Crystal record: La5NiSb3O16 (P-1)

The starting structure is that of La5Re3NiO16 (P-1), with Re replaced by Sb.

Method
VASP relaxed the atoms and the lattice in PBE+U, with PBE PAW potentials (O, Ni_pv, Sb, La), a 520 eV cutoff, Gaussian smearing of 0.05 eV, U = 6.2 eV on Ni d and 4×4×2 k-points along the computed cell's own vectors. r2SCAN was run once at that geometry, with no U, from the same starting spins. The spins are collinear and spin–orbit coupling is left out, so no moment has an orbital part. An atom's moment is the part within a sphere round it, so the atoms' moments needn't add up to the cell's. In a test, such moments on V to Ni lay typically 0.2 to 0.4 μB from measured ordered moments.

Computing times, on virtual CPUs of a shared server
Method | k-points | Work | Runs | Total CPU time
PBE+U (VASP) | 4×4×2 | 1 cell of 25 atoms, relaxed | 2 | 3 h
r2SCAN (VASP) | 4×4×2 | 1 cell of 25 atoms, fixed geometry | 1 | 4.4 h
A total includes any relaxation, mostly from another method's geometry, and further runs for band edges, spin states, other properties or references, whose cells and meshes can differ.

The PBE+U formation energy is against the pure elements, each relaxed by the same method but with no U on Ni. It includes the fitted corrections of Wang et al. (2021) that the Materials Project uses: −0.687 eV for each O and −2.541 eV for each Ni. In a test on known compounds, such values lay typically 0.05 eV per atom from measured enthalpies, and over 0.18 in one case of ten. It doesn't show whether the crystal is stable against other compounds.

Structure
The crystal is triclinic (P-1). Its 25-atom cell in JSON:
{"lattice_angstrom": [[5.6707, 0.025, -0.0568], [-0.0178, 5.6557, -0.0301], [-0.6802, -0.7086, 10.8782]], "species": ["O", "O", "O", "O", "O", "O", "O", "O", "O", "O", "O", "O", "O", "O", "O", "O", "Ni", "Sb", "Sb", "Sb", "La", "La", "La", "La", "La"], "fractional": [[0.7822, 0.7937, 0.3249], [0.2178, 0.2063, 0.6751], [0.6628, 0.6676, 0.5508], [0.3372, 0.3324, 0.4492], [0.4567, 0.458, 0.1922], [0.5433, 0.542, 0.8078], [0.0911, 0.0914, 0.1736], [0.9089, 0.9086, 0.8264], [0.7021, 0.1978, 0.0039], [0.2979, 0.8022, 0.9961], [0.7939, 0.3028, 0.3526], [0.2061, 0.6972, 0.6474], [0.2916, 0.786, 0.3531], [0.7084, 0.214, 0.6469], [0.1982, 0.2742, 0.9481], [0.8018, 0.7258, 0.0519], [0.5, 0.5, 0.0], [0.5555, 0.5575, 0.3738], [0.4445, 0.4425, 0.6262], [0.0, 0.0, 0.0], [0.0, 0.0, 0.5], [0.4729, 0.9759, 0.8106], [0.5271, 0.0241, 0.1894], [0.9698, 0.4805, 0.7953], [0.0302, 0.5195, 0.2047]]}

Spin moments in μB, in the same order of atoms:
PBE+U: 0.00 0.00 0.00 0.00 0.02 0.02 0.01 0.01 0.02 0.02 0.00 0.00 0.00 0.00 0.02 0.02 1.79 0.00 0.00 0.02 0.00 0.00 0.00 0.00 0.00
r2SCAN: 0.00 0.00 0.00 0.00 0.03 0.03 0.01 0.01 0.03 0.03 0.00 0.00 0.00 0.00 0.04 0.04 1.68 0.00 0.00 0.02 0.00 0.00 0.00 0.00 0.00

Results
Property | Method and value
Net spin moment of the 25-atom cell | PBE+U gives 2.00 μB, r2SCAN gives 2.00 μB
Formation energy | PBE+U gives −2.915 eV/atom
Volume | PBE+U gives 13.94 Å³ per atom

In PBE+U the state given has parallel spins, and a gap at the computed k-points. Its spins started with sizes of 3 μB on Ni. The crystal was relaxed from a start with parallel spins. No other order was tried, so the true one is left open. The relaxation kept the symmetry of the atoms and their starting spins. Any distortions of under 0.02 Å were then averaged out.